Relaxed structures from a DFT study of interstitial As in Te (P3121)

They can include metastable forms and reference structures, such as a clean host or a free molecule. Learned potentials proposed many of the starting structures, and made any amorphous part.

A periodic cell (AsTe117, charge +3), relaxed in r2SCAN+rVV10:
118
Lattice="11.1806 11.6192 5.9455 -11.1806 11.6192 -5.9455 -6.7084 11.6192 11.8911" pbc="T T T"
Te -10.283 11.763 -3.992
Te -5.013 8.737 -1.981
Te -7.079 12.733 -2.005
Te -9.535 16.534 -1.986
Te -5.105 16.545 -1.999
Te -0.761 22.152 -0.084
Te -5.057 6.682 0.014
Te -0.606 6.722 -0.007
Te -2.792 10.62 0.005
Te -7.047 10.675 0.045
Te -9.496 14.489 -0.003
Te -5.017 14.5 0.008
Te -0.562 14.47 0.012
Te -11.773 18.342 0.003
Te -7.332 18.329 -0.003
Te -2.916 18.321 -0.048
Te -1.14 19.323 1.922
Te -1.122 3.884 1.986
Te 3.425 3.868 1.97
Te -3.277 7.748 1.981
Te 1.17 7.747 1.981
Te -0.996 11.622 1.976
Te 3.421 11.622 1.999
Te -12.182 15.494 1.973
Te -7.691 15.486 1.956
Te -3.246 15.544 1.994
Te 1.24 15.482 1.991
Te -14.436 19.382 1.962
Te -9.998 19.368 1.991
Te -5.533 19.358 1.971
Te -3.376 23.236 1.966
Te -5.321 11.741 2.166
Te 1.607 19.743 3.822
Te -9.509 16.482 3.943
Te -2.828 20.407 3.95
Te -11.789 20.456 3.943
Te -0.861 24.628 3.923
Te -2.896 4.991 3.977
Te -5.056 8.801 3.972
Te -0.604 8.787 3.968
Te 3.837 8.779 3.963
Te 1.639 12.642 3.982
Te 6.087 12.643 3.968
Te -7.277 12.675 4.027
Te -2.813 12.677 3.976
Te 3.933 16.44 3.979
Te -0.558 16.487 3.979
Te -5.051 16.556 3.964
Te -7.292 20.386 3.967
Te -5.123 24.28 3.967
As 1.673 22.253 4.474
Te 6.046 10.544 5.936
Te -9.525 14.435 5.946
Te 8.282 14.412 5.937
Te -5.047 14.494 5.95
Te -11.761 18.344 5.936
Te -7.296 18.314 5.941
Te -2.82 18.347 5.945
Te -5.069 22.199 5.939
Te -13.993 22.252 5.941
Te -2.852 26.138 5.948
Te -7.295 10.579 5.98
Te -2.832 10.584 5.968
Te 1.624 10.561 5.952
Te 3.88 14.399 5.97
Te -0.583 14.458 5.963
Te -9.517 22.165 5.962
Te -0.621 22.417 5.979
Te -7.315 26.065 5.978
Te 1.668 18.017 6.253
Te -5.519 11.634 7.948
Te -1.052 11.626 7.95
Te 3.423 11.583 7.931
Te -7.735 15.478 7.928
Te -3.273 15.529 7.93
Te 5.649 15.479 7.944
Te -5.515 19.358 7.918
Te -12.117 23.232 7.867
Te -7.734 23.224 7.93
Te -3.346 23.26 7.944
Te -10.003 27.132 7.932
Te 1.207 15.496 8.01
Te 3.434 19.35 8.016
Te -9.915 19.357 7.951
Te -1.078 19.379 7.958
Te -5.551 27.133 7.958
Te 1.235 23.331 8.051
Te 1.654 12.612 9.928
Te -7.351 12.652 9.888
Te -2.843 12.699 9.927
Te -9.531 16.487 9.913
Te 3.871 16.52 9.943
Te -5.079 16.575 9.882
Te -7.316 20.402 9.892
Te -2.871 20.438 9.906
Te -9.512 24.288 9.904
Te -2.798 28.136 9.89
Te -7.319 28.184 9.936
Te -5.036 32.036 9.887
Te -0.634 16.6 9.954
Te 1.629 20.417 9.959
Te -5.124 24.315 9.961
Te -0.617 24.307 9.954
Te -4.94 29.945 11.817
Te -5.08 14.508 11.866
Te -0.591 14.496 11.894
Te -2.849 18.342 11.872
Te 1.634 18.344 11.923
Te 6.11 18.339 11.89
Te -5.093 22.226 11.914
Te -0.621 22.201 11.904
Te -2.814 26.072 11.889
Te -2.946 30.849 13.638
Te -1.079 19.367 13.87
Te 3.432 19.375 13.885
Te 1.174 23.245 13.873
Te -1.001 27.072 13.872
Te 1.604 20.428 15.837

A periodic cell (AsTe117, atomic moments summing to 0.6 μB), relaxed in r2SCAN+rVV10:
118
Lattice="11.1806 11.6192 5.9455 -11.1806 11.6192 -5.9455 -6.7084 11.6192 11.8911" pbc="T T T"
Te -10.112 11.509 -3.996
Te -7.286 12.558 -2.064
Te -5.056 8.759 -1.944
Te -4.644 16.477 -1.912
Te -10.003 16.668 -1.747
Te -5.081 6.67 0.023
Te -0.65 6.697 0.024
Te -2.833 10.543 0.026
Te -7.263 10.559 0.042
Te -4.965 14.431 0.017
Te -0.556 14.421 0.032
Te -9.61 14.481 0.016
Te -2.765 18.228 0.042
Te -7.292 18.344 -0.014
Te -0.751 22.066 -0.001
Te -12.004 18.43 0.091
Te -1.134 3.832 1.971
Te -3.318 7.734 2.009
Te 1.039 7.81 2.038
Te -5.509 11.62 2.004
Te -1.054 11.618 2.011
Te 3.407 11.586 1.959
Te -12.255 15.503 1.994
Te -7.805 15.487 1.983
Te -3.234 15.46 2.046
Te 1.217 15.462 2.017
Te -5.505 19.304 1.97
Te 3.439 19.335 2.043
Te -10.067 19.355 2.001
Te -3.32 23.172 1.968
Te -14.516 19.398 2.059
Te -1.032 19.354 2.053
Te 3.443 4.856 2.564
Te -7.309 20.34 3.95
Te -2.912 4.911 3.962
Te -5.098 8.787 3.996
Te 3.876 8.783 3.951
Te -0.737 8.872 4.004
Te -7.332 12.638 3.969
Te 1.643 12.621 3.967
Te 6.069 12.583 3.951
Te -2.834 12.663 4.009
Te -9.572 16.504 3.98
Te -5.075 16.485 3.993
Te -0.569 16.508 3.997
Te 3.877 16.485 3.983
Te -11.803 20.386 4.01
Te -2.858 20.359 3.992
Te 1.673 20.38 4.015
Te -5.086 24.245 3.955
Te -0.639 24.233 3.955
Te 6.072 10.521 5.936
Te 8.273 14.399 5.938
Te -5.074 22.188 5.945
Te -0.593 22.185 5.944
Te -7.197 26.057 5.946
Te -2.846 26.075 5.934
Te -2.869 10.613 6.009
Te 1.624 10.558 5.953
Te -9.574 14.425 5.953
Te -5.09 14.421 5.981
Te -0.583 14.432 5.978
Te 3.868 14.397 5.954
Te -11.78 18.301 5.979
Te -7.303 18.288 5.959
Te -2.833 18.285 5.962
Te 1.68 18.294 5.98
Te -13.992 22.131 5.978
Te -9.5 22.171 5.953
As -14.362 25.848 7.344
Te 3.428 11.559 7.921
Te -7.796 15.442 7.945
Te 5.666 15.438 7.922
Te 1.225 15.455 7.936
Te -9.982 19.33 7.95
Te -5.514 19.318 7.944
Te -1.023 19.328 7.911
Te -12.13 23.096 7.935
Te -7.699 23.184 7.931
Te 1.214 23.211 7.905
Te -3.277 23.252 7.9
Te -5.401 27.101 7.935
Te -5.627 11.568 7.954
Te -1.035 11.606 7.971
Te -3.322 15.428 7.981
Te 3.455 19.311 7.967
Te -9.636 27.083 7.963
Te -2.825 20.41 9.838
Te -7.543 12.493 9.867
Te -2.845 12.574 9.945
Te 1.668 12.645 9.925
Te -9.581 16.488 9.921
Te -0.534 16.518 9.933
Te 3.906 16.514 9.916
Te -7.312 20.361 9.914
Te 1.629 20.369 9.917
Te -9.479 24.207 9.925
Te -5.055 24.25 9.895
Te -0.591 24.26 9.875
Te -7.18 28.114 9.937
Te -2.845 28.137 9.938
Te -5.101 16.413 9.976
Te -5.138 32.01 9.993
Te -5.332 14.212 11.79
Te -0.653 22.179 11.836
Te -0.35 14.503 11.93
Te 1.674 18.322 11.903
Te 6.088 18.346 11.931
Te -2.87 18.438 11.878
Te -5.106 22.18 11.878
Te 3.82 22.168 11.875
Te -2.837 26.037 11.899
Te -5.069 29.924 11.957
Te -1.02 19.453 13.839
Te 1.145 23.166 13.848
Te 3.446 19.357 13.893
Te -1.055 27.068 13.884
Te 1.611 20.306 15.876

A periodic cell (AsTe117, charge +2, atomic moments summing to 0.6 μB), relaxed in r2SCAN+rVV10:
118
Lattice="11.1806 11.6192 5.9455 -11.1806 11.6192 -5.9455 -6.7084 11.6192 11.8911" pbc="T T T"
Te -10.271 11.729 -4.08
Te -5.041 8.756 -1.96
Te -7.14 12.728 -1.993
Te -9.56 16.524 -2.013
Te -5.138 16.48 -2.006
Te -2.972 18.279 -0.092
Te -0.768 22.199 -0.129
Te -5.049 6.688 0.016
Te -0.61 6.705 -0.02
Te -2.782 10.619 0.042
Te -5.036 14.438 0.02
Te -0.553 14.446 0.003
Te -9.523 14.475 -0.034
Te -11.778 18.329 -0.005
Te -7.355 18.305 -0.023
Te -7.186 10.672 0.053
Te 3.389 3.836 1.942
Te -7.721 15.468 1.941
Te -1.204 19.291 1.873
Te -3.363 23.224 1.941
Te -1.106 3.898 1.955
Te 1.175 7.734 1.964
Te -3.266 7.756 1.98
Te -0.942 11.631 1.999
Te 3.454 11.598 1.974
Te -12.188 15.476 1.964
Te -3.254 15.511 1.983
Te 1.245 15.459 1.99
Te -5.553 19.336 1.954
Te -14.448 19.378 1.956
Te -9.999 19.36 1.984
Te -5.265 11.697 2.164
Te 1.496 19.599 3.793
Te -0.82 24.545 3.842
Te 3.837 8.748 3.938
Te -9.526 16.475 3.927
Te -5.064 16.519 3.948
Te -7.309 20.378 3.949
Te -2.862 20.371 3.921
Te -5.105 24.272 3.949
Te -2.877 4.974 3.966
Te -5.048 8.825 3.955
Te -0.589 8.779 3.961
Te -7.248 12.627 3.974
Te 1.68 12.621 3.968
Te 6.093 12.623 3.95
Te -2.702 12.705 4.02
Te -0.567 16.42 3.981
Te 3.943 16.421 3.978
Te -11.781 20.438 3.952
As 1.732 22.093 4.45
Te -7.299 10.547 5.948
Te 1.645 10.549 5.949
Te 6.046 10.528 5.918
Te -9.547 14.422 5.918
Te -0.602 14.365 5.947
Te 8.297 14.43 5.912
Te -5.062 14.457 5.929
Te -7.326 18.311 5.928
Te -2.848 18.313 5.919
Te -13.999 22.224 5.947
Te -5.078 22.19 5.921
Te -0.546 22.364 5.938
Te -2.842 26.116 5.93
Te -2.79 10.592 5.975
Te 3.903 14.377 5.968
Te -11.78 18.348 5.95
Te -9.516 22.167 5.969
Te -7.291 26.069 5.976
Te 1.66 17.925 6.244
Te -5.536 11.616 7.915
Te 3.444 11.574 7.929
Te -7.762 15.483 7.894
Te -3.291 15.489 7.916
Te 5.674 15.473 7.94
Te -1.098 19.348 7.924
Te -5.54 19.351 7.902
Te -12.156 23.226 7.894
Te -7.737 23.227 7.938
Te -3.323 23.232 7.912
Te -10.014 27.104 7.931
Te -1.021 11.614 7.971
Te 1.198 15.443 8.016
Te 3.422 19.318 7.983
Te -9.949 19.373 7.962
Te 1.293 23.313 8.035
Te -5.517 27.123 7.954
Te -7.374 12.68 9.828
Te 1.677 12.61 9.93
Te -2.846 12.669 9.93
Te -9.544 16.506 9.886
Te -5.096 16.544 9.857
Te 3.905 16.516 9.937
Te -0.644 16.557 9.939
Te -7.319 20.398 9.883
Te -2.879 20.407 9.879
Te 1.624 20.382 9.929
Te -9.516 24.275 9.922
Te -5.092 24.297 9.929
Te -0.595 24.269 9.922
Te -2.798 28.13 9.888
Te -7.31 28.152 9.924
Te -5.056 32.009 9.885
Te -5.118 14.464 11.836
Te -4.981 29.914 11.811
Te -0.598 14.463 11.892
Te -2.877 18.311 11.85
Te 1.628 18.31 11.896
Te 6.112 18.34 11.876
Te -5.073 22.209 11.886
Te -0.62 22.168 11.876
Te -2.81 26.055 11.876
Te -3.027 30.827 13.684
Te -1.091 19.33 13.839
Te 1.166 23.22 13.845
Te 3.411 19.344 13.865
Te -1 27.063 13.86
Te 1.564 20.378 15.796

A periodic cell (AsTe117, charge -1), relaxed in r2SCAN+rVV10:
118
Lattice="11.1806 11.6192 5.9455 -11.1806 11.6192 -5.9455 -6.7084 11.6192 11.8911" pbc="T T T"
As -9.83 12.705 -3.343
Te -4.966 8.736 -1.992
Te -6.876 12.561 -1.991
Te -5.116 16.467 -2.029
Te -9.591 16.567 -2.001
Te -1.115 21.988 -0.311
Te -9.574 14.462 -0.051
Te -7.322 18.248 -0.062
Te -5.046 6.691 0.009
Te -0.644 6.685 -0.047
Te -7.166 10.559 -0.016
Te -2.77 10.59 0.011
Te -5.025 14.368 -0.02
Te -0.557 14.458 0.038
Te -3.01 18.192 -0.046
Te -11.81 18.327 -0.02
Te 1.136 22.127 1.336
Te 1.143 7.734 1.927
Te -7.761 15.433 1.927
Te -1.213 19.234 1.903
Te -9.965 19.291 1.92
Te -5.55 19.312 1.908
Te -3.373 23.207 1.924
Te 3.371 3.943 1.96
Te -1.196 3.962 2.01
Te -3.266 7.776 1.987
Te -5.46 11.615 2.009
Te -1.004 11.63 1.997
Te 3.414 11.589 1.962
Te -12.298 15.498 1.951
Te -3.287 15.483 1.995
Te 1.214 15.485 2.031
Te 3.519 19.244 1.999
Te -14.427 19.386 2.009
Te 3.821 8.7 3.885
Te -0.601 8.798 3.939
Te -7.328 12.639 3.936
Te 6.054 12.635 3.922
Te -9.544 16.499 3.912
Te -5.107 16.508 3.934
Te 1.643 20.267 3.933
Te -11.673 20.438 3.939
Te -7.319 20.405 3.899
Te -2.894 20.358 3.907
Te -5.103 24.282 3.943
Te -2.987 5.019 3.992
Te -5.046 8.838 3.98
Te 1.652 12.644 3.961
Te -2.8 12.688 3.968
Te -0.57 16.525 3.995
Te 3.924 16.529 3.967
Te -0.881 24.526 3.97
Te -0.631 22.311 5.815
Te 1.649 10.545 5.937
Te 5.991 10.532 5.897
Te -5.079 14.429 5.921
Te 3.893 14.44 5.948
Te -9.501 14.455 5.929
Te 8.287 14.453 5.93
Te -11.705 18.338 5.936
Te -2.863 18.293 5.912
Te -7.287 18.354 5.908
Te -13.537 22.198 5.95
Te -9.356 22.22 5.939
Te -5.064 22.194 5.92
Te -2.798 10.611 5.968
Te -0.547 14.441 5.971
Te 1.715 18.282 5.99
Te -7.298 26.13 5.971
Te -3.048 26.182 6
Te 1.132 23.251 7.841
Te -5.589 11.568 7.913
Te -0.982 11.624 7.922
Te 3.453 11.591 7.899
Te -3.315 15.431 7.928
Te -7.663 15.48 7.928
Te 5.653 15.509 7.937
Te -9.892 19.327 7.907
Te -1.064 19.337 7.858
Te -5.491 19.411 7.866
Te 3.456 19.39 7.943
Te -11.749 23.218 7.915
Te -7.568 23.281 7.938
Te -3.255 23.251 7.885
Te -9.955 27.133 7.913
Te 1.232 15.436 7.955
Te -5.518 27.179 7.967
Te -7.435 12.576 9.846
Te -2.873 20.362 9.818
Te 1.7 12.674 9.904
Te -5.111 16.395 9.868
Te -9.511 16.503 9.875
Te -0.613 16.512 9.889
Te 3.866 16.561 9.917
Te -7.263 20.4 9.851
Te 1.6 20.412 9.867
Te -9.371 24.303 9.921
Te -5.016 24.286 9.885
Te -0.629 24.275 9.853
Te -2.827 28.174 9.919
Te -5.017 31.967 9.945
Te -2.742 12.615 9.951
Te -7.338 28.17 9.952
Te -3.011 18.215 11.743
Te 1.582 18.311 11.831
Te -0.685 22.168 11.827
Te -0.551 14.467 11.885
Te 6.085 18.402 11.943
Te -5.073 22.184 11.864
Te 3.839 22.179 11.869
Te -2.803 26.073 11.89
Te -5.014 29.894 11.915
Te -5.248 14.291 12.167
Te -1.176 19.254 13.74
Te 1.098 23.19 13.808
Te 3.302 19.333 13.855
Te -0.999 27.099 13.853
Te 1.325 20.243 15.728

A periodic cell (AsTe54, charge -1), relaxed in r2SCAN+rVV10:
55
Lattice="-13.4167 0 0 -6.7084 -11.6192 0 -6.7084 3.8731 11.8911" pbc="T T T"
Te -9.61 -8.754 0.012
Te -0.716 -1.175 0.007
Te -5.137 -8.7 0.058
Te -12.001 -0.533 1.735
Te -9.97 -3.854 1.925
Te -5.532 -3.845 1.948
Te -7.533 0.027 1.945
Te -12.232 -7.699 1.98
Te -16.657 -7.643 1.959
Te -7.915 -7.579 2.02
Te -14.486 -3.937 1.984
Te -3.285 0.009 2.019
As -19.249 -9.982 3
Te -9.675 -6.424 3.916
Te -11.816 -2.838 3.885
Te -7.29 -2.773 3.906
Te -9.327 1.056 3.88
Te -5.114 1.065 3.944
Te -18.392 -6.661 3.959
Te -14.001 -6.709 3.965
Te -16.25 -2.943 3.957
Te -14.645 0.963 4.329
Te -18.401 -8.907 5.838
Te -7.344 -4.877 5.924
Te -9.516 -1.065 5.895
Te -13.994 -8.846 5.962
Te -9.822 -8.442 6.027
Te -16.256 -5.035 6.003
Te -11.857 -4.902 5.987
Te -14.087 -1.249 6.001
Te -5.101 -1.072 5.957
Te -16.667 -7.732 7.94
Te -21.183 -7.645 7.867
Te -18.945 -3.831 7.913
Te -9.974 -3.8 7.913
Te -16.726 0.022 7.91
Te -12.245 -0.031 7.874
Te -7.778 0.016 7.904
Te -12.184 -7.676 7.994
Te -14.385 -3.938 7.969
Te -18.461 -6.679 9.848
Te -11.771 -2.734 9.844
Te -18.496 1.074 9.847
Te -9.589 1.073 9.834
Te -14.017 1.157 9.818
Te -22.869 -6.64 9.883
Te -20.725 -2.781 9.869
Te -16.237 -2.844 9.856
Te -14.001 -6.768 9.966
Te -15.939 2.776 11.734
Te -18.509 -1.045 11.84
Te -20.723 -4.912 11.882
Te -9.589 -1.084 11.863
Te -14.07 -0.979 11.86
Te -11.731 2.82 11.852

A periodic cell (AsTe54, charge -1), relaxed in r2SCAN+rVV10:
55
Lattice="-13.4167 0 0 -6.7084 -11.6192 0 -6.7084 3.8731 11.8911" pbc="T T T"
Te -16.235 -4.905 0.014
Te -7.205 -4.87 0.011
Te -5.062 -1.092 0.026
Te -9.11 -8.625 0.081
As -12.109 -7.857 0.41
Te -10.14 -3.875 1.878
Te -7.911 -0.052 1.902
Te -16.617 -7.7 2.014
Te -14.42 -3.852 1.994
Te -5.444 -3.805 2.03
Te -3.301 -0.023 2.033
Te -12.221 0.056 1.96
Te -7.343 -7.563 2.1
Te -11.955 -7.913 2.933
Te -11.771 -2.836 3.908
Te -9.551 1.009 3.919
Te -13.944 1.089 3.938
Te -18.35 -6.607 4.011
Te -9.063 -6.468 4.034
Te -16.189 -2.802 3.951
Te -7.245 -2.826 3.951
Te -14.243 -6.624 4.107
Te -5.104 0.79 4.061
Te -22.946 -8.816 5.949
Te -11.852 -4.983 5.938
Te -9.569 -1.086 5.948
Te -18.489 -8.798 6.007
Te -14.18 -8.78 6.01
Te -20.665 -5.028 5.994
Te -16.257 -4.936 5.966
Te -18.534 -1.329 6.039
Te -14.007 -1.056 5.952
Te -12.221 -7.636 7.846
Te -21.253 -7.757 7.928
Te -9.996 -3.851 7.88
Te -14.363 -3.741 7.938
Te -7.733 0.042 7.942
Te -16.792 0.073 7.921
Te -12.198 0.074 7.929
Te -16.693 -7.7 7.987
Te -18.945 -3.907 8.102
Te -23.195 -6.773 9.756
Te -13.954 -6.546 9.813
Te -20.903 -2.909 9.827
Te -18.582 1.202 9.794
Te -18.474 -6.702 9.941
Te -11.705 -2.767 9.854
Te -16.057 -2.699 9.909
Te -13.977 1.104 9.877
Te -9.499 1.093 9.883
Te -21.191 -5.118 11.816
Te -18.704 -1.266 11.844
Te -16.524 2.637 11.768
Te -25.166 -4.882 11.89
Te -7.305 2.919 11.853

A periodic cell (AsTe54, charge +1), relaxed in r2SCAN+rVV10:
55
Lattice="-13.4167 0 0 -6.7084 -11.6192 0 -6.7084 3.8731 11.8911" pbc="T T T"
Te -14.054 -8.796 0.047
Te -18.516 -8.874 0.109
Te -9.606 -8.784 0.058
Te -16.337 -5.1 0.066
Te -11.833 -4.929 0.083
Te -9.698 -1.032 0.094
Te -5.107 -0.976 0.077
Te -0.701 -1.044 0.087
Te -5.536 -3.877 1.935
Te -16.695 -7.711 2.038
Te -12.242 -7.707 2.028
Te -7.785 -7.689 2
Te -14.593 -3.886 1.976
Te -10.01 -3.857 2.026
Te -7.776 0.033 1.979
Te -12.315 -0.046 2.09
Te -3.319 0.108 2.054
Te -18.545 -6.658 3.938
Te -16.477 -2.913 3.855
Te -7.244 -2.738 3.927
Te -14.021 -6.64 3.981
Te -9.562 -6.647 3.954
Te -11.753 -2.86 3.999
Te -14.09 1.038 4.022
Te -9.501 1.041 3.973
Te -5.123 1.175 3.965
Te -14.59 -1.158 5.786
Te -9.197 -1.074 5.91
Te -18.461 -8.691 6.022
Te -14.032 -8.716 5.998
Te -9.605 -8.72 5.991
Te -16.411 -5.003 5.953
Te -11.773 -4.953 6.012
Te -7.34 -4.868 5.952
Te -5.099 -0.934 6.045
Te -12.252 -1.082 7.327
Te -14.64 -3.915 7.929
Te -7.555 0.012 7.882
Te -12.256 -7.689 8.007
Te -21.246 -7.649 7.988
Te -16.659 -7.535 7.982
Te -9.929 -3.982 8.001
Te -18.962 -3.851 7.954
Te -16.751 0.117 8.052
As -11.947 1.175 8.469
Te -18.505 -6.613 9.929
Te -11.806 -2.991 9.935
Te -20.708 -2.821 9.922
Te -16.321 -2.826 9.908
Te -9.561 0.94 9.87
Te -23.022 -6.663 9.961
Te -14.051 -6.666 9.962
Te -18.548 1.102 9.984
Te -14.082 1.299 10.091
Te -14.071 -0.971 11.845

A periodic cell (AsTe117, charge +1), relaxed in r2SCAN+rVV10:
118
Lattice="11.1806 11.6192 5.9455 -11.1806 11.6192 -5.9455 -6.7084 11.6192 11.8911" pbc="T T T"
Te -10.065 11.642 -3.954
Te -5.044 8.577 -1.972
Te -9.627 16.571 -1.956
Te -5.049 16.587 -1.992
Te -7.362 12.851 -1.775
Te -0.591 6.701 0.011
Te -2.9 10.442 0.047
Te -7.275 10.631 -0.011
Te -9.702 14.531 0.047
Te -0.626 14.462 -0.011
Te -5.067 14.556 0.03
Te -7.316 18.322 -0.022
Te -2.8 18.31 -0.019
Te -11.795 18.37 0.036
Te -0.662 22.208 0.001
Te -5.013 6.62 0.075
Te -5.458 19.281 1.909
Te 3.321 19.288 1.943
Te -1.063 3.873 1.995
Te 3.364 3.934 2.017
Te -3.251 7.762 1.998
Te 1.182 7.766 1.994
Te -1.124 11.602 1.97
Te 3.429 11.612 1.979
Te -5.542 11.659 1.999
Te -12.252 15.544 2.018
Te -7.81 15.506 1.978
Te -3.249 15.518 1.996
Te 1.181 15.463 1.977
Te -1.042 19.342 1.966
Te -14.517 19.369 1.977
Te -9.963 19.371 1.999
Te -3.281 23.208 1.993
Te 1.626 12.629 3.948
Te -7.195 20.406 3.916
Te 1.62 20.396 3.944
Te -2.849 4.911 3.981
Te -5.084 8.815 3.955
Te -0.602 8.806 3.983
Te 3.882 8.776 3.951
Te 6.115 12.627 3.972
Te -7.332 12.687 3.966
Te -2.859 12.665 3.968
Te -9.557 16.53 3.989
Te -5.068 16.535 3.957
Te -0.585 16.503 3.97
Te 3.855 16.497 3.976
Te -11.747 20.333 3.986
Te -2.829 20.376 3.964
Te -5.053 24.283 3.974
Te -0.648 24.294 3.978
Te -14.431 22.102 5.73
Te -9.147 22.183 5.781
Te 6.136 10.543 5.942
Te -7.338 10.591 5.919
Te -2.86 10.596 5.944
Te 1.646 10.572 5.926
Te -0.603 14.439 5.938
Te 3.869 14.422 5.946
Te -5.07 14.474 5.942
Te -2.822 18.315 5.933
Te 1.649 18.348 5.929
Te -7.262 18.353 5.931
Te -7.273 26.119 5.93
Te 8.353 14.425 5.959
Te -9.539 14.466 5.966
Te -11.746 18.283 5.965
Te -4.955 22.228 5.984
Te -0.6 22.223 5.952
Te -2.851 26.119 5.975
Te -12.148 22.185 7.368
Te 3.492 11.59 7.85
Te -7.483 23.164 7.761
Te -5.568 11.614 7.91
Te -1.091 11.6 7.93
Te 5.655 15.412 7.941
Te -7.74 15.488 7.934
Te -3.275 15.487 7.926
Te 1.188 15.484 7.907
Te -9.895 19.227 7.935
Te -5.466 19.334 7.924
Te -1.035 19.363 7.914
Te 3.446 19.388 7.888
Te 1.185 23.281 7.919
Te -5.491 27.133 7.92
Te -9.904 27.279 7.908
Te -3.178 23.282 7.981
As -11.937 24.448 8.531
Te 1.749 12.657 9.84
Te -5.245 31.952 9.85
Te -2.894 12.637 9.88
Te -7.336 12.655 9.913
Te -9.53 16.491 9.933
Te -5.065 16.518 9.913
Te 3.873 16.532 9.894
Te -0.602 16.561 9.858
Te -7.27 20.349 9.901
Te -2.82 20.388 9.907
Te 1.645 20.428 9.861
Te -9.526 24.098 9.863
Te -5.028 24.264 9.93
Te -0.589 24.283 9.921
Te -7.32 28.134 9.893
Te -2.877 28.151 9.952
Te 1.615 18.351 11.821
Te -5.087 14.48 11.908
Te -0.514 14.576 11.891
Te -2.843 18.334 11.883
Te 6.093 18.36 11.861
Te -5.06 22.197 11.892
Te -0.594 22.196 11.886
Te -2.828 26.076 11.912
Te -5.178 29.889 11.872
Te 3.406 19.36 13.818
Te -1.048 19.372 13.855
Te 1.186 23.23 13.87
Te -1.05 27.094 13.897
Te 1.646 20.382 15.841

A periodic cell (AsTe54, charge +1), relaxed in r2SCAN+rVV10:
55
Lattice="-13.4167 0 0 -6.7084 -11.6192 0 -6.7084 3.8731 11.8911" pbc="T T T"
Te -9.605 -8.822 0.01
Te -7.304 -4.995 0.005
Te -5.027 -1.052 0.03
Te -0.668 -1.089 0.014
Te -14.117 -8.896 0.067
Te -5.204 -4.085 1.685
Te -16.686 -7.652 1.89
Te -12.283 -7.726 1.978
Te -7.797 -7.735 1.988
Te -10.294 -3.987 2.008
Te -14.474 -3.857 2.011
Te -12.28 0.06 1.998
Te -3.259 0.062 2.015
Te -7.818 0.26 1.968
As -8.902 -2.128 3.622
Te -16.278 -10.122 3.819
Te -18.476 -6.683 3.895
Te -14.042 -6.655 3.927
Te -9.568 -6.715 3.947
Te -12.105 -2.886 3.922
Te -16.23 -2.809 3.966
Te -14.014 1.092 3.961
Te -5.021 1.095 3.96
Te -6.616 -3.074 4.142
Te -18.495 -8.744 5.94
Te -14.038 -8.747 5.946
Te -9.499 -0.798 5.874
Te -9.611 -8.834 5.956
Te -11.912 -4.989 5.966
Te -16.308 -4.932 5.98
Te -14.054 -1.036 5.969
Te -20.72 -5.184 6.107
Te -18.389 -1.009 6.066
Te -16.674 -7.66 7.939
Te -12.239 -7.689 7.947
Te -10.051 -3.852 7.872
Te -14.481 -3.833 7.948
Te -21.193 -7.727 7.956
Te -18.939 -3.871 7.978
Te -12.223 0.032 7.956
Te -16.672 0.103 8.037
Te -7.666 0.106 8.014
Te -11.847 -2.861 9.833
Te -20.844 -2.816 9.823
Te -23.01 -6.651 9.894
Te -18.453 -6.684 9.912
Te -14.022 -6.669 9.887
Te -16.281 -2.805 9.891
Te -13.913 1.034 9.93
Te -9.5 1.147 9.864
Te -18.518 1.071 9.952
Te -11.883 -4.974 11.833
Te -18.726 -1.22 11.811
Te -9.618 -1.147 11.863
Te -16.315 2.869 11.858

A periodic cell (AsTe54, charge +3), relaxed in r2SCAN+rVV10:
55
Lattice="-13.4167 0 0 -6.7084 -11.6192 0 -6.7084 3.8731 11.8911" pbc="T T T"
Te -9.494 -8.806 0.022
Te -5.301 -8.721 0.021
Te -7.323 -4.958 0.032
Te -11.801 -4.92 0.029
Te -5.038 -1.094 0.03
As -15.618 -9.704 0.412
Te -7.764 -7.726 2.017
Te -16.93 -7.623 2.049
Te -5.519 -3.867 2.007
Te -14.484 -3.831 1.995
Te -10.014 -3.831 2.017
Te -7.887 -0.106 1.998
Te -12.311 -0.004 1.975
Te -3.218 -0.002 2.004
Te -11.974 -7.521 2.245
Te -16.253 -2.803 3.947
Te -14.036 1.043 3.944
Te -9.549 -6.735 4.019
Te -14.014 -6.617 3.957
Te -7.268 -2.863 3.97
Te -11.829 -2.778 3.965
Te -9.629 0.96 4.039
Te -4.991 1.026 3.955
Te -18.631 -6.6 4.073
Te -14.038 -8.791 5.88
Te -9.668 -1.188 5.948
Te -22.971 -8.926 5.997
Te -18.557 -8.842 5.967
Te -20.719 -4.943 6.032
Te -16.285 -4.933 5.958
Te -11.844 -4.922 5.984
Te -18.458 -1.052 5.958
Te -14.066 -1.089 5.96
Te -21.082 -7.824 7.9
Te -16.646 -7.835 7.871
Te -12.305 -7.744 7.893
Te -14.474 -3.855 7.932
Te -18.868 -3.788 7.921
Te -16.629 0.01 7.94
Te -12.245 -0.005 7.936
Te -7.792 -0.023 7.933
Te -10.08 -3.856 7.979
Te -20.706 -2.534 9.704
Te -23.032 -6.987 9.85
Te -18.341 -6.817 9.852
Te -14.029 -6.697 9.867
Te -16.229 -2.819 9.885
Te -11.848 -2.746 9.887
Te -18.472 1.043 9.891
Te -13.98 1.009 9.913
Te -9.574 1.056 9.912
Te -20.07 -4.692 11.734
Te -9.58 -1.028 11.887
Te -16.483 2.431 11.864
Te -7.37 2.789 11.883
